Relaxed structures: BaPbNb2O6

One point defect at a time was put into BaPbNb2O6: O vacancy (site 2 of 2); Nb interstitial. The perfect cell has 30 atoms. Its lattice was held, and the atoms relaxed.

A neutral O vacancy (site 2 of 2) in BaPbNb2O6 (P4/mmm), 30-atom cell, relaxed in PBE:
29
Lattice="4.1042 -4.1042 4.0992 4.1042 4.1042 4.0992 -8.2083 0 4.0992" pbc="T T T"
O -2.031 0.002 2.023
O 2.014 -0.017 2.04
Nb 2.033 -2.047 2.062
Nb 2.068 2.03 2.076
O 2.021 -2.078 4.112
Ba 0 0 4.099
Pb -4.464 0.338 4.081
O 1.997 2.089 4.094
Ba 4.06 4.015 4.098
Nb 2.052 -2.052 6.149
O 4.097 -2.069 6.14
Nb -2.068 -2.03 6.122
Nb -2.033 2.047 6.136
O 0 2.034 6.121
O -4.102 2.108 6.1
Nb 2.052 2.052 6.149
O -4.106 -2.108 6.198
O 0.007 -2.035 6.157
O -2.014 0.017 6.158
O 2.031 -0.002 6.176
O 6.147 0.01 6.177
O 4.104 2.071 6.176
O 2.083 -2.026 8.186
Pb -3.745 -0.338 8.217
Pb 4.104 0 8.198
Ba 0.044 0.089 8.199
O 2.107 2.015 8.203
O -2.052 2.052 8.198
O 2.061 -0.01 10.22

A neutral Nb interstitial in BaPbNb2O6 (P4/mmm), 30-atom cell, relaxed in PBE:
31
Lattice="4.1042 -4.1042 4.0992 4.1042 4.1042 4.0992 -8.2083 0 4.0992" pbc="T T T"
O -2.173 0 2.164
Pb 3.238 0 3.891
O -2.01 -2.032 4.126
O -2.01 2.032 4.126
O 1.9 -2.23 4.169
Pb -4.306 0 4.15
Ba -0.097 0 4.152
O 1.9 2.23 4.169
O -6.14 0 5.677
O -4.146 -2.152 6.087
Nb -2.077 -2.05 6.148
Nb 6.086 -2.01 6.079
O -2.172 0 6.107
O 2.107 0 6.095
Nb -2.077 2.05 6.148
Nb 6.086 2.01 6.079
O -4.146 2.152 6.087
O 4.03 -2.218 6.185
Nb 2.023 -2.108 6.195
O -0.025 -1.982 6.222
O -0.025 1.982 6.222
Nb 2.023 2.108 6.195
O 4.03 2.218 6.185
O 5.928 0 6.375
O -2.122 -2.121 8.161
Ba 0.474 0 8.212
Pb 4.272 0 8.218
Ba 8.146 0 8.17
O -2.122 2.121 8.161
Nb -2.302 0 8.302
O 2.123 0 10.302
